Relaxed structures: Cu2CdSnSe4

In Cu2CdSnSe4, one Cu atom in 8 was replaced by Ca, Pd or Pt. All runs used one cell of 32 atoms, in which the atoms and the lattice relaxed.

Ca substituting for Cu in Cu2CdSnSe4 (I-42m), 1 in 8, relaxed in r2SCAN:
{"group": "I-4", "cell": {"a": 8.375, "c": 23.367}, "sites": [["Ca", "2b", 0, 0, 0.5], ["Cd", "8g", 0.2405, 0.7539, 0.8705], ["Cu", "2a", 0, 0, 0], ["Cu", "2c", 0, 0.5, 0.25], ["Cu", "2d", 0, 0.5, 0.75], ["Cu", "4e", 0, 0, 0.2535], ["Cu", "4f", 0, 0.5, 0.5041], ["Se", "8g", 0.0016, 0.2481, 0.9451], ["Se", "8g", 0.0043, 0.2791, 0.4349], ["Se", "8g", 0.0046, 0.7478, 0.6955], ["Se", "8g", 0.0046, 0.7538, 0.1992], ["Sn", "8g", 0.2398, 0.2454, 0.8714]]}

Ca substituting for Cu in Cu2CdSnSe4 (I-42m), 1 in 8, relaxed in PBEsol:
{"group": "I-4", "cell": {"a": 8.306, "c": 23.187}, "sites": [["Ca", "2b", 0, 0, 0.5], ["Cd", "8g", 0.2406, 0.7537, 0.8706], ["Cu", "2a", 0, 0, 0], ["Cu", "2c", 0, 0.5, 0.25], ["Cu", "2d", 0, 0.5, 0.75], ["Cu", "4e", 0, 0, 0.2536], ["Cu", "4f", 0, 0.5, 0.5042], ["Se", "8g", 0.0005, 0.7521, 0.946], ["Se", "8g", 0.0026, 0.7477, 0.6963], ["Se", "8g", 0.0027, 0.7537, 0.2001], ["Se", "8g", 0.0029, 0.2807, 0.4354], ["Sn", "8g", 0.2391, 0.2454, 0.8714]]}

Ca substituting for Cu in Cu2CdSnSe4 (I-42m), 1 in 8, relaxed in r2SCAN+rVV10:
{"group": "I-4", "cell": {"a": 8.334, "c": 23.228}, "sites": [["Ca", "2b", 0, 0, 0.5], ["Cd", "8g", 0.2402, 0.754, 0.8703], ["Cu", "2a", 0, 0, 0], ["Cu", "2c", 0, 0.5, 0.25], ["Cu", "2d", 0, 0.5, 0.75], ["Cu", "4e", 0, 0, 0.2538], ["Cu", "4f", 0, 0.5, 0.5042], ["Se", "8g", 0.001, 0.2479, 0.9454], ["Se", "8g", 0.0038, 0.2795, 0.4349], ["Se", "8g", 0.0045, 0.7539, 0.1995], ["Se", "8g", 0.0046, 0.7476, 0.6955], ["Sn", "8g", 0.2394, 0.2452, 0.8715]]}

Pd substituting for Cu in Cu2CdSnSe4 (I-42m), 1 in 8, spin-polarized, relaxed in r2SCAN:
{"group": "I-4", "cell": {"a": 8.264, "c": 23.189}, "sites": [["Cd", "8g", 0.2463, 0.7511, 0.8742], ["Cu", "2a", 0, 0, 0], ["Cu", "2c", 0, 0.5, 0.25], ["Cu", "2d", 0, 0.5, 0.75], ["Cu", "4e", 0, 0, 0.2526], ["Cu", "4f", 0, 0.5, 0.0008], ["Pd", "2b", 0, 0, 0.5], ["Se", "8g", 0.0035, 0.7528, 0.1971], ["Se", "8g", 0.004, 0.2566, 0.4428], ["Se", "8g", 0.007, 0.7485, 0.6943], ["Se", "8g", 0.0074, 0.2498, 0.9451], ["Sn", "8g", 0.2452, 0.75, 0.1261]]}

Pd substituting for Cu in Cu2CdSnSe4 (I-42m), 1 in 8, spin-polarized, relaxed in PBEsol:
{"group": "I-4", "cell": {"a": 8.196, "c": 23.038}, "sites": [["Cd", "8g", 0.2459, 0.7515, 0.8742], ["Cu", "2a", 0, 0, 0], ["Cu", "2c", 0, 0.5, 0.25], ["Cu", "2d", 0, 0.5, 0.75], ["Cu", "4e", 0, 0, 0.2527], ["Cu", "4f", 0, 0.5, 0.0002], ["Pd", "2b", 0, 0, 0.5], ["Se", "8g", 0.0014, 0.256, 0.4439], ["Se", "8g", 0.0015, 0.7528, 0.198], ["Se", "8g", 0.0048, 0.7483, 0.6951], ["Se", "8g", 0.0058, 0.2497, 0.946], ["Sn", "8g", 0.2451, 0.7493, 0.126]]}

Pd substituting for Cu in Cu2CdSnSe4 (I-42m), 1 in 8, spin-polarized, relaxed in r2SCAN+rVV10:
{"group": "I-4", "cell": {"a": 8.224, "c": 23.057}, "sites": [["Cd", "8g", 0.2462, 0.7511, 0.8742], ["Cu", "2a", 0, 0, 0], ["Cu", "2c", 0, 0.5, 0.25], ["Cu", "2d", 0, 0.5, 0.75], ["Cu", "4e", 0, 0, 0.2528], ["Cu", "4f", 0, 0.5, 0.0004], ["Pd", "2b", 0, 0, 0.5], ["Se", "8g", 0.0031, 0.7529, 0.1973], ["Se", "8g", 0.0035, 0.2569, 0.443], ["Se", "8g", 0.0068, 0.7483, 0.6944], ["Se", "8g", 0.0073, 0.2497, 0.9453], ["Sn", "8g", 0.2449, 0.7497, 0.126]]}

Pt substituting for Cu in Cu2CdSnSe4 (I-42m), 1 in 8, relaxed in r2SCAN:
{"group": "I-4", "cell": {"a": 8.26, "c": 23.216}, "sites": [["Cd", "8g", 0.2447, 0.7505, 0.8742], ["Cu", "2a", 0, 0, 0], ["Cu", "2c", 0, 0.5, 0.25], ["Cu", "2d", 0, 0.5, 0.75], ["Cu", "4e", 0, 0, 0.2524], ["Cu", "4f", 0, 0.5, 0.0003], ["Pt", "2b", 0, 0, 0.5], ["Se", "8g", 0.0021, 0.2548, 0.4437], ["Se", "8g", 0.0028, 0.7526, 0.197], ["Se", "8g", 0.0069, 0.7486, 0.6943], ["Se", "8g", 0.0084, 0.2497, 0.9451], ["Sn", "8g", 0.2451, 0.7489, 0.1261]]}

Pt substituting for Cu in Cu2CdSnSe4 (I-42m), 1 in 8, relaxed in PBEsol:
{"group": "I-4", "cell": {"a": 8.19, "c": 23.098}, "sites": [["Cd", "8g", 0.2437, 0.751, 0.8741], ["Cu", "2a", 0, 0, 0], ["Cu", "2c", 0, 0.5, 0.25], ["Cu", "2d", 0, 0.5, 0.75], ["Cu", "4e", 0, 0, 0.2526], ["Cu", "4f", 0, 0.5, 0.5004], ["Pt", "2b", 0, 0, 0.5], ["Se", "8g", 0.0007, 0.7527, 0.1981], ["Se", "8g", 0.0009, 0.7448, 0.4445], ["Se", "8g", 0.0045, 0.7485, 0.6951], ["Se", "8g", 0.0068, 0.2494, 0.946], ["Sn", "8g", 0.2449, 0.7484, 0.1263]]}

Pt substituting for Cu in Cu2CdSnSe4 (I-42m), 1 in 8, relaxed in r2SCAN+rVV10:
{"group": "I-4", "cell": {"a": 8.216, "c": 23.098}, "sites": [["Cd", "8g", 0.2442, 0.7506, 0.8742], ["Cu", "2a", 0, 0, 0], ["Cu", "2c", 0, 0.5, 0.25], ["Cu", "2d", 0, 0.5, 0.75], ["Cu", "4e", 0, 0, 0.2526], ["Cu", "4f", 0, 0.5, 0.0001], ["Pt", "2b", 0, 0, 0.5], ["Se", "8g", 0.0013, 0.2554, 0.4438], ["Se", "8g", 0.0024, 0.7527, 0.1973], ["Se", "8g", 0.0067, 0.7485, 0.6944], ["Se", "8g", 0.0084, 0.2496, 0.9453], ["Sn", "8g", 0.2448, 0.7485, 0.1261]]}
